Tetragonal CsK3Cl8F4 from first principles

CsK3Cl8F4 was built from RbCl2F (P4/mmm) by replacing 75% of the Rb by K in an ordered pattern, then replacing Rb by Cs.

Method
Structure relaxed by HSE06 in the program VASP. Relaxed separately: r2SCAN (VASP) and the machine-learned potential PET-MAD-S 1.6.

Computing times, on virtual CPUs of a shared Intel Xeon server
Method | k-points | One run
HSE06 (VASP) | 2×2×2 | 5.7 min on 8 CPUs
r2SCAN (VASP) | 4×4×4 | 4.4 min on 8 CPUs
LAK (VASP) | 4×4×4 | 8.5 min on 4 CPUs
HLE17 (VASP) | 4×4×4 | 8.2 min on 4 CPUs
CAM-B3LYP (VASP) | 2×2×2 | 3 min on 12 CPUs
PET-MAD-S 1.6 | n/a | under 1 s on 1 CPU
One run is the wall time to compute the 16-atom cell from scratch, at fixed geometry with those k-points, plus any analysis of its bands, orbitals and charges, which differs between methods. Semilocal runs correct the energies, forces and stresses of HSE06 (VASP) for a coarse k-mesh, and a single run's time leaves them out.

The HSE06 k-mesh is coarse, which can put its gap about 0.05 eV off.

Structure
The crystal is tetragonal (I4/mmm). Its primitive cell in POSCAR format:
CsK3Cl8F4
1.0
0 7.8131 0
-7.8131 0 0
3.9066 3.9066 7.0298
F Cl K Cs
4 8 3 1
Direct
0.2369 0.7631 0
0.2369 0.2369 0
0.7631 0.7631 0
0.7631 0.2369 0
0.0676 0.9324 0.3571
0.0676 0.4247 0.3571
0.5753 0.9324 0.3571
0.5753 0.4247 0.3571
0.9324 0.0676 0.6429
0.9324 0.5753 0.6429
0.4247 0.0676 0.6429
0.4247 0.5753 0.6429
0 0 0
0 0.5 0
0.5 0 0
0.5 0.5 0

Stability
At 0 K, PET-MAD-S 1.6 finds a vibration that is very soft or unstable.

Properties
Property | HSE06 | r2SCAN | PET-MAD-S 1.6
Band gap (eV) | 4.23 | 2.75 | n/a
Formation energy (eV/atom) | −1.401 | −1.537 | −1.544
Volume per atom (Å³) | 26.82 | 25.87 | 26.01
Bulk modulus (GPa) | n/a | n/a | 22
Harmonic-mean electron mass (m_e) | 0.623 | 0.567 | n/a

In HSE06 the gap is indirect; the valence edge is mainly Cl p; the conduction edge is mainly Cl p. CAM-B3LYP typically makes a semiconductor's gap 2.5 eV too wide. The hybrid CAM-B3LYP in the program VASP disagrees on the band gap, giving 7.42 eV.